Relaxed structures: LaRu2Sb2

Films of LaRu2Sb2 with (101) faces were cut to different thicknesses. Each has the bulk's composition, and bare surfaces. Indices refer to the conventional cell of the ordered crystal (I4/mmm). The in-plane lattice was held at the bulk's, and all atoms relaxed.

LaRu2Sb2 (I4/mmm), relaxed in PBEsol:
{"group": "I4/mmm", "cell": {"a": 4.404, "c": 11.056}, "sites": [["La", "2a", 0, 0, 0], ["Ru", "4d", 0, 0.5, 0.25], ["Sb", "4e", 0, 0, 0.3684]]}

The (101) surface of LaRu2Sb2 (I4/mmm), 4.1 Å film, relaxed in r2SCAN:
5
Lattice="4.4464 0 0 -2.2232 5.9961 0 0 0 16.0149" pbc="T T F"
Sb 0 5.573 6.192
Ru 2.223 4.77 7.443
La 0 1.642 8.007
Ru 0 4.511 8.572
Sb 2.223 3.707 9.822

The (101) surface of LaRu2Sb2 (I4/mmm), 4.1 Å film, relaxed in PBEsol:
5
Lattice="4.404 0 0 -2.202 5.9506 0 0 0 16.0149" pbc="T T F"
Sb 0 5.551 6.201
Ru 2.202 4.73 7.438
La 0 1.63 8.007
Ru 0 4.48 8.576
Sb 2.202 3.659 9.813

The (101) surface of LaRu2Sb2 (I4/mmm), 8.2 Å film, relaxed in r2SCAN:
10
Lattice="4.4464 0 0 -2.2232 5.9961 0 0 0 20.1064" pbc="T T F"
Sb 0 5.705 6.298
Ru 2.223 4.643 7.037
La 0 1.39 7.975
Ru 0 5.14 8.947
Sb 2.223 3.88 9.443
Sb 2.223 1.047 10.663
Ru 2.223 5.783 11.159
La 0 3.537 12.131
Ru 2.223 0.284 13.069
Sb 2.223 5.218 13.809

The (101) surface of LaRu2Sb2 (I4/mmm), 8.2 Å film, relaxed in PBEsol:
10
Lattice="4.404 0 0 -2.202 5.9506 0 0 0 20.1064" pbc="T T F"
Sb 0 5.7 6.321
Ru 2.202 4.623 7.055
La 0 1.392 8.03
Ru 0 5.109 8.945
Sb 2.202 3.834 9.445
Sb 2.202 1.055 10.661
Ru 2.202 5.731 11.162
La 0 3.497 12.077
Ru 2.202 0.267 13.052
Sb 2.202 5.14 13.785

The (101) surface of LaRu2Sb2 (I4/mmm), 12.3 Å film, relaxed in r2SCAN:
15
Lattice="4.4464 0 0 -2.2232 5.9961 0 0 0 24.1978" pbc="T T F"
Sb 0 5.673 6.277
Ru 2.223 4.612 7.025
La 0 1.386 7.929
Ru 0 5.126 8.935
Sb 2.223 3.869 9.432
Sb 2.223 1.082 10.581
Ru 2.223 5.862 11.073
La 0 3.285 12.099
Ru 2.223 0.707 13.125
Sb 2.223 5.487 13.617
Sb 2.223 2.7 14.766
Ru 0 1.443 15.263
La 0 5.183 16.269
Ru 2.223 1.957 17.173
Sb 0 0.896 17.921

The (101) surface of LaRu2Sb2 (I4/mmm), 12.3 Å film, relaxed in PBEsol:
15
Lattice="4.404 0 0 -2.202 5.9506 0 0 0 24.1978" pbc="T T F"
Sb 0 5.671 6.323
Ru 2.202 4.592 7.063
La 0 1.399 7.994
Ru 0 5.098 8.953
Sb 2.202 3.83 9.457
Sb 2.202 1.096 10.591
Ru 2.202 5.822 11.081
La 0 3.26 12.099
Ru 2.202 0.697 13.117
Sb 2.202 5.423 13.607
Sb 2.202 2.69 14.741
Ru 0 1.421 15.244
La 0 5.12 16.204
Ru 2.202 1.927 17.134
Sb 0 0.849 17.875
